Crystal record: MgCo4S6 (R-3)

This crystal was built from MgMn4S6 (R-3) by replacing Mn by Co.

VASP relaxed the cell in PBEsol, with PBE PAW potentials (Mg, S, Co), a 500 eV cutoff, Gaussian smearing of 0.1 eV. A copy was also relaxed with the machine-learned potential PET-OMat-S.

Computing times, on virtual CPUs of a shared server
Method | k-points | One run
PBEsol (VASP) | 6×6×6 | 2 min on 2 CPUs
PET-OMat-S | n/a | under 1 s on 1 CPU
One run is the wall time to compute the 11-atom cell from scratch, at fixed geometry with those k-points, plus any analysis of its bands, orbitals and charges, which differs between methods.

The density of states is a broadened average over interpolated bands, and can be 20% or more from the value at the Fermi level itself. The properties listed below are for a state with no moment on Co. The formation energy's elemental references include the S8 molecule.

data_MgCo4S6
_symmetry_space_group_name_H-M 'R-3'
_symmetry_Int_Tables_number 148
_cell_length_a 5.699
_cell_length_b 5.699
_cell_length_c 15.759
_cell_angle_alpha 90
_cell_angle_beta 90
_cell_angle_gamma 120
loop_
_atom_site_label
_atom_site_fract_x
_atom_site_fract_y
_atom_site_fract_z
Mg1 0 0 0.5
S1 0.3563 0.0364 0.0809
Co1 0 0 0.3423
Co2 0 0 0.1545

At 0 K, PET-OMat-S finds no imaginary vibration at the zone centre.

Property | PBEsol | PET-OMat-S
Formation energy (eV/atom) | −0.569 | −0.465
Volume per atom (Å³) | 13.43 | 14.13
Bulk modulus (GPa) | n/a | 116
Density of states within 0.4 eV of E_F (states/eV per atom) | 0.55 | n/a

It has no band gap in PBEsol, and the states at the Fermi level are mainly Co d.